Monoclinic TiMo3 from first principles

This crystal was modelled from WMo3 (P2/m; itself made from Mo by substitution) by replacing W by Ti.

The DFT code relaxed the cell in PBEsol, with the DFT code's soft PAW datasets, plane waves to 420 eV, Gaussian smearing of 0.1 eV. A copy was also relaxed with the machine-learned potential SevenNet-l3i5.

Computing times, on virtual CPUs of a shared Intel Xeon (Granite Rapids) server
Method | k-points | One run
PBEsol | 14×9×8 | 96 s on 1 CPU
r2SCAN | 14×9×8 | 98 s on 2 CPUs
SevenNet-l3i5 | n/a | under 1 s on 1 CPU
One run is the wall time to compute the 4-atom cell from scratch, at fixed geometry with those k-points, plus any analysis of its bands, orbitals and charges, which differs between methods.

The plasma energy is the unscreened one, from the bands' slopes on the Fermi surface, which was sampled on a fine grid of its own, and not on the k-mesh. It is not the plasmon's energy, which is shifted by transitions between bands. Among metals that have been measured, Drude fits to optical data mostly come within 10% of such values for simple and noble metals. They are up to about 40% lower for transition metals and their compounds, and lower still for strongly correlated ones. The mean over directions is a root mean square. The resistivity is only the part that phonons cause in a perfect, ordered crystal, by the Boltzmann equation with harmonic phonons and no thermal expansion. In tests, half of 39 compounds measured 1.2 to 2 times PBEsol's, in part from their defects. A third measured more, carbides often several times as much, and a few somewhat less. The mean over directions is the inverse of the mean conductivity, and is near a polycrystal's value.

data_TiMo3
_symmetry_space_group_name_H-M 'P2/m'
_symmetry_Int_Tables_number 10
_cell_length_a 2.749
_cell_length_b 4.391
_cell_length_c 5.144
_cell_angle_alpha 90
_cell_angle_beta 100.64
_cell_angle_gamma 90
loop_
_atom_site_label
_atom_site_fract_x
_atom_site_fract_y
_atom_site_fract_z
Mo1 0 0 0
Mo2 0.2403 0.5 0.7479
Ti1 0.5 0 0.5

At 0 K, PBEsol finds no imaginary vibration in a supercell of 96 atoms.

Property | PBEsol | SevenNet-l3i5
Formation energy (eV/atom) | −0.118 | −0.142
Volume per atom (Å³) | 15.26 | 15.80
Resistivity from phonons at 300 K (mean over directions), in μΩ cm | 10.22 | n/a
Drude plasma energy (mean over directions), in eV | 6.60 | n/a

It has no band gap in PBEsol, and the states at the Fermi level are mainly Mo d and Ti d.